Pr3CdC (Pm-3m)

Pr3CdC was derived from Pr3AlC (Pm-3m) by replacing Al by Cd.

Structure relaxed by PBE in our DFT code. Relaxed separately: PBE+U (VASP; U = 6 eV on Pr f) and the machine-learned potential SevenNet-l3i5.

Computing times, on virtual CPUs of a shared Intel Xeon (Granite Rapids) server
Method | k-points | One run
PBE (our DFT code) | 8×8×8 | 94 s on 2 CPUs
PBE+U (VASP) | 8×8×8 | not given
r2SCAN (our DFT code) | 8×8×8 | 2.7 min on 1 CPU
SevenNet-l3i5 | n/a | under 1 s on 1 CPU
One run is the wall time to compute the 5-atom cell from scratch, at fixed geometry with those k-points, plus any analysis of its bands, orbitals and charges, which differs between methods.

A machine-learned potential finds that this structure, once disturbed, distorts and gains at least 12 meV per atom. The density of states is a broadened average over interpolated bands, and can be 20% or more from the value at the Fermi level itself. The formation energy's elemental references include diamond-cubic C. PBE: Without U the 4f levels lie too near the Fermi level. PBE+U: An open 4f shell can settle in one of several states. Bulk Pr3CdC was computed with parallel spins. At its relaxed geometry under PBE, the lower of two antiparallel starts ends within 15 meV per magnetic atom, so the true order is left open. The k-mesh alone can make changes of about 3% in the density of states, so its trend here is hardly resolved.

The crystal is cubic (Pm-3m). Its primitive cell in fractional coordinates:
a, b, c = 5.049, 5.049, 5.049 Å; α, β, γ = 90°, 90°, 90°
C 0.5 0.5 0.5
Cd 0 0 0
Pr 0.5 0.5 0
Pr 0.5 0 0.5
Pr 0 0.5 0.5

Property | PBE | PBE+U | SevenNet-l3i5
Formation energy (eV/atom) | −0.254 | n/a | −0.197
Spin moment per atom (μB) | 1.43 | 1.39 | n/a
Volume per atom (Å³) | 25.74 | 27.41 | 27.67
Bulk modulus (GPa) | n/a | n/a | 71
Density of states at E_F (states/eV per atom) | 4.12 | 0.96 | n/a

It has no band gap in PBE, and the states at the Fermi level are mainly Pr f. All-electron PBE in the program FLEUR disagrees on the density of states at E_F, giving 5.83 states/eV per atom.

At 0 K, SevenNet-l3i5 finds no imaginary vibration in a supercell of 40 atoms.